Mg3Zn3Ga2 (Cmcm)

The starting structure is a calculated one from the Alexandria database (agm003331153).

How was it computed?
We optimised the atoms and lattice with plane-wave r2SCAN in VASP, keeping the symmetry. For comparison we relaxed it with the machine-learned potential PET-OMAD-S.

Computing times, on virtual CPUs of a shared Intel Xeon server
Method | k-points | One run
r2SCAN (VASP) | 8×8×2 | 6.5 min on 12 CPUs
PET-OMAD-S | n/a | under 1 s on 1 CPU
One run is the wall time to compute the 16-atom cell from scratch, at fixed geometry with those k-points, plus any analysis of its bands, orbitals and charges, which differs between methods.

The density of states is a broadened average over interpolated bands, and can be 20% or more from the value at the Fermi level itself.

Where are the atoms?
The crystal is orthorhombic (Cmcm). Its primitive cell in POSCAR format:
Mg3Zn3Ga2
1.0
2.0908 -5.0715 0
2.0908 5.0715 0
0 0 13.4467
Mg Zn Ga
6 6 4
Direct
0.8505 0.1495 0.25
0.1495 0.8505 0.75
0.572 0.428 0.113
0.428 0.572 0.887
0.428 0.572 0.613
0.572 0.428 0.387
0.1294 0.8706 0.25
0.8706 0.1294 0.75
0.8906 0.1094 0.0404
0.1094 0.8906 0.9596
0.1094 0.8906 0.5404
0.8906 0.1094 0.4596
0.7149 0.2851 0.6048
0.2851 0.7149 0.3952
0.2851 0.7149 0.1048
0.7149 0.2851 0.8952

What does the calculation predict?
Property | Method and value
Formation energy (eV/atom) | r2SCAN gives −0.096, PET-OMAD-S gives −0.100
Volume per atom (Å³) | r2SCAN gives 17.82, PET-OMAD-S gives 17.76
Bulk modulus (GPa) | PET-OMAD-S gives 56
Density of states within 0.4 eV of E_F (states/eV per atom) | r2SCAN gives 0.28

It has no band gap in r2SCAN, and the states at the Fermi level are mainly Zn p and Ga p.

What is known of its stability?
At 0 K, PET-OMAD-S finds no imaginary vibration in a supercell of 64 atoms.